Relaxed structures: HfTiSi4

In HfTiSi4, a fraction x of the Hf atoms was replaced by Zr. Every composition used one cell of 12 atoms with 2 of these sites, and the atoms and the lattice relaxed.

HfTiSi4 (Pm), relaxed in PBEsol (VASP):
{"group": "Pm", "cell": {"a": 3.583, "b": 3.594, "c": 7.181, "beta": 104.43}, "sites": [["Hf", "1a", 0.1053, 0, 0.2104], ["Si", "1a", 0.4356, 0, 0.8713], ["Si", "1a", 0.7559, 0, 0.512], ["Si", "1b", 0.2557, 0.5, 0.5112], ["Si", "1b", 0.5501, 0.5, 0.0998], ["Ti", "1b", 0.8975, 0.5, 0.7953]]}

ZrTiSi4 (Pm), relaxed in PBEsol (VASP):
{"group": "Pm", "cell": {"a": 3.594, "b": 3.605, "c": 7.241, "beta": 104.36}, "sites": [["Si", "1a", 0.435, 0, 0.8701], ["Si", "1a", 0.7569, 0, 0.5142], ["Si", "1b", 0.2568, 0.5, 0.5134], ["Si", "1b", 0.5481, 0.5, 0.0959], ["Ti", "1b", 0.8976, 0.5, 0.7954], ["Zr", "1a", 0.1056, 0, 0.211]]}
